Relaxed structures: ReNCl4

In ReNCl4, one Re atom in 4 was replaced by Mo, Tc or W. All runs used one cell of 24 atoms, in which the atoms and the lattice relaxed.

Mo substituting for Re in ReNCl4 (I4), 1 in 4, spin-polarized, relaxed in rev-vdW-DF2 (VASP):
{"group": "P4", "cell": {"a": 8.173, "c": 8.002}, "sites": [["Cl", "4d", 0.0813, 0.2674, 0.0334], ["Cl", "4d", 0.0829, 0.2706, 0.5305], ["Cl", "4d", 0.2311, 0.5747, 0.2909], ["Cl", "4d", 0.2315, 0.5754, 0.7917], ["Mo", "1a", 0, 0, 0.4873], ["N", "1a", 0, 0, 0.2738], ["N", "1a", 0, 0, 0.7797], ["N", "1b", 0.5, 0.5, 0.0364], ["N", "1b", 0.5, 0.5, 0.5366], ["Re", "1a", 0, 0, 0.9925], ["Re", "1b", 0.5, 0.5, 0.2486], ["Re", "1b", 0.5, 0.5, 0.7488]]}

Tc substituting for Re in ReNCl4 (I4), 1 in 4, relaxed in rev-vdW-DF2 (VASP) (doubtful):
{"group": "P4", "cell": {"a": 8.174, "c": 8.007}, "sites": [["Cl", "4d", 0.0772, 0.2675, 0.0384], ["Cl", "4d", 0.078, 0.2677, 0.5353], ["Cl", "4d", 0.2324, 0.5791, 0.7853], ["Cl", "4d", 0.2325, 0.5787, 0.2874], ["N", "1a", 0, 0, 0.2866], ["N", "1a", 0, 0, 0.7822], ["N", "1b", 0.5, 0.5, 0.0318], ["N", "1b", 0.5, 0.5, 0.5315], ["Re", "1a", 0, 0, 0.9931], ["Re", "1b", 0.5, 0.5, 0.2438], ["Re", "1b", 0.5, 0.5, 0.7433], ["Tc", "1a", 0, 0, 0.4918]]}

W substituting for Re in ReNCl4 (I4), 1 in 4, spin-polarized, relaxed in rev-vdW-DF2 (VASP):
{"group": "P4", "cell": {"a": 8.203, "c": 7.984}, "sites": [["Cl", "4d", 0.081, 0.2669, 0.0341], ["Cl", "4d", 0.0814, 0.2691, 0.5324], ["Cl", "4d", 0.2316, 0.5731, 0.2887], ["Cl", "4d", 0.2321, 0.5742, 0.7907], ["N", "1a", 0, 0, 0.2728], ["N", "1a", 0, 0, 0.7808], ["N", "1b", 0.5, 0.5, 0.0343], ["N", "1b", 0.5, 0.5, 0.5349], ["Re", "1a", 0, 0, 0.9948], ["Re", "1b", 0.5, 0.5, 0.2468], ["Re", "1b", 0.5, 0.5, 0.7475], ["W", "1a", 0, 0, 0.4943]]}
